Relaxed structures: HfTiO4

Films of HfTiO4 with (100) faces were cut to different thicknesses. Each has the bulk's composition, and bare surfaces. Indices refer to the conventional cell of the ordered crystal (C2/m). The in-plane lattice was held at the bulk's, and all atoms relaxed.

The (100) surface of HfTiO4 (C2/m), 6.1 Å film, relaxed in PBE:
12
Lattice="3.8807 0 0 0 6.8476 0 0 0 18.9138" pbc="T T F"
O 0 3.715 6.383
Hf 1.94 3.859 7.055
O 1.94 5.556 7.91
O 0 0.673 8.042
Ti 1.94 0.464 8.417
O 1.94 2.65 8.625
O 1.94 0.515 10.289
Ti 1.94 2.701 10.497
O 0 2.492 10.872
O 1.94 4.457 11.004
Hf 1.94 6.153 11.859
O 0 6.298 12.531

The (100) surface of HfTiO4 (C2/m), 12.2 Å film, relaxed in PBE:
24
Lattice="3.8807 0 0 0 6.8476 0 0 0 25.0071" pbc="T T F"
O 0 3.669 6.444
Hf 1.94 3.833 7.104
O 1.94 5.569 7.862
O 0 0.725 7.966
Ti 1.94 0.487 8.344
O 1.94 2.673 8.727
O 1.94 0.464 10.176
Ti 1.94 2.63 10.603
O 0 2.449 11.051
O 1.94 4.384 11.071
Hf 1.94 6.175 11.87
O 0 6.519 12.437
O 1.94 1.652 12.57
Hf 0 1.997 13.137
O 0 3.787 13.936
O 1.94 5.722 13.956
Ti 0 5.542 14.404
O 0 0.859 14.831
O 0 5.498 16.28
Ti 0 0.836 16.663
O 1.94 0.599 17.041
O 0 2.602 17.146
Hf 0 4.338 17.903
O 1.94 4.502 18.563

The (100) surface of HfTiO4 (C2/m), 18.3 Å film, relaxed in PBE:
36
Lattice="3.8807 0 0 0 6.8476 0 0 0 31.1004" pbc="T T F"
O 0 3.68 6.448
Hf 1.94 3.843 7.108
O 1.94 5.581 7.862
O 0 0.738 7.96
Ti 1.94 0.5 8.34
O 1.94 2.683 8.731
O 1.94 0.475 10.171
Ti 1.94 2.631 10.608
O 0 2.449 11.062
O 1.94 4.387 11.062
Hf 1.94 6.177 11.86
O 0 6.529 12.424
O 1.94 1.641 12.581
Hf 0 1.974 13.145
O 0 3.769 13.918
O 1.94 5.722 13.943
Ti 0 5.526 14.386
O 0 0.855 14.877
O 0 5.475 16.224
Ti 0 0.804 16.714
O 1.94 0.607 17.158
O 0 2.56 17.182
Hf 0 4.356 17.955
O 1.94 4.689 18.52
O 0 6.648 18.676
Hf 1.94 0.153 19.24
O 1.94 1.943 20.039
O 0 3.881 20.038
Ti 1.94 3.698 20.493
O 1.94 5.855 20.929
O 1.94 3.647 22.369
Ti 1.94 5.83 22.76
O 0 5.592 23.14
O 1.94 0.749 23.239
Hf 1.94 2.487 23.993
O 0 2.649 24.653
